Orthorhombic Ga4AlAs4Sb from first principles

The starting structure is that of GaAs (F-43m), with 1/5 of the Ga replaced by Al and 1/5 of the As replaced by Sb in one ordered arrangement.

The geometry is from PBE (VASP, 450 eV cutoff) under symmetry constraints. Values from the machine-learned potential PET-OMat-S follow a separate relaxation.

Computing times, on virtual CPUs of a shared server
Method | k-points | One run
PBE (VASP) | 6×6×6 | 5.4 min on 1 CPU
PET-OMat-S | n/a | under 1 s on 1 CPU
One run is the wall time to compute the 10-atom cell from scratch, at fixed geometry with those k-points, plus any analysis of its bands, orbitals and charges, which differs between methods.

Property | Method and value
Band gap (eV) | PBE gives 0.10
Formation energy (eV/atom) | PBE gives −0.316, PET-OMat-S gives −0.306
Volume per atom (Å³) | PBE gives 24.89, PET-OMat-S gives 24.94
Bulk modulus (GPa) | PBE gives 58, PET-OMat-S gives 57
Shear modulus (GPa) | PBE gives 37, PET-OMat-S gives 36
Highest TO phonon at Γ (cm⁻¹) | PBE gives 355, PET-OMat-S gives 358

The PBE gap is so narrow that the bands may be crossed or inverted.

At 0 K, PBE finds no imaginary vibration at the zone centre.

The crystal is orthorhombic (Imm2). Its primitive cell in fractional coordinates:
a, b, c = 4.136, 4.137, 14.836 Å; α, β, γ = 98.02°, 81.99°, 90°
Al 0.7971 0.2029 0.4059
Ga 0.0057 0.9943 0.9886
Ga 0.394 0.606 0.212
Ga 0.2002 0.7998 0.5996
Ga 0.6031 0.3969 0.7939
As 0.8451 0.6549 0.3098
As 0.2491 0.2509 0.5019
As 0.6516 0.8484 0.6968
As 0.0544 0.4456 0.8913
Sb 0.4498 0.0502 0.1003

Al has 4 As at 2.50 Å.